Crystal record: FeCoPd3 (R3m)

This crystal was built from FeCoNi3 (R3m; itself made from Ni by substitution) by replacing Ni by Pd.

How was it computed?
Structure relaxed by PBEsol in the program VASP. Also run on that structure: r2SCAN (VASP) and TM (VASP). Relaxed separately: the machine-learned potential SevenNet-l3i5.

Computing times, on virtual CPUs of a shared Intel Xeon server
Method | k-points | One run
PBEsol (VASP) | 16×16×16 | not given
r2SCAN (VASP) | 16×16×16 | not given
TM (VASP) | 16×16×16 | not given
SevenNet-l3i5 | n/a | under 1 s on 1 CPU
PBEsol+DMFT (w2dynamics) | 14×14×14 | 21 min on 16 CPUs
One run is the wall time to compute the 5-atom cell from scratch, at fixed geometry with those k-points, plus any analysis of its bands, orbitals and charges, which differs between methods. DMFT's k-points and times are for primitive cells, which can have fewer atoms, and one run covers its bands and all the iterations of its loop.

TM is Tao and Mo's meta-GGA, which comes from an expansion of the density matrix. The density of states is a broadened average over interpolated bands, and can be 20% or more from the value at the Fermi level itself. The spins were started parallel, and another order may lie lower.

Where are the atoms?
The crystal is trigonal, R3m (No. 160, hexagonal axes), with a = 2.679 Å, c = 32.178 Å. Its sites are Fe 3a (0, 0, 0.3992); Co 3a (0, 0, 0.6005); Pd 3a (0, 0, 0.9995), 3a (0, 0, 0.2035), 3a (0, 0, 0.7973).

What does the calculation predict?
Property | Method and value
Formation energy (eV/atom) | PBEsol gives 0.034, SevenNet-l3i5 gives 0.052
Spin moment per atom (μB) | PBEsol gives 1.16, r2SCAN gives 1.19, TM gives 1.17
Volume per atom (Å³) | PBEsol gives 13.34, SevenNet-l3i5 gives 14.16
Bulk modulus (GPa) | SevenNet-l3i5 gives 163
Density of states within 0.4 eV of E_F (states/eV per atom) | PBEsol gives 1.04, r2SCAN gives 0.82, TM gives 0.95

It has no band gap in PBEsol, and the states at the Fermi level are mainly Pd d and Co d. Dynamical mean-field theory (PBEsol+DMFT in w2dynamics; U = 7.3 eV and J = 0.88 eV on Co d; U = 6.6 eV and J = 0.82 eV on Fe d; U = 5.1 eV and J = 0.7 eV on Pd d) describes the paramagnet at 600 K. Such results depend on U and J. The paramagnet is a metal whose carriers scatter off the localised d electrons of Co, so no mass enhancement is given. It has unscreened d moments of up to 2.8 μB.

What is known of its stability?
At 0 K, SevenNet-l3i5 finds it unstable, with imaginary vibration in a supercell of 80 atoms (down to 52i cm⁻¹). In PBEsol it is unstable against its elements.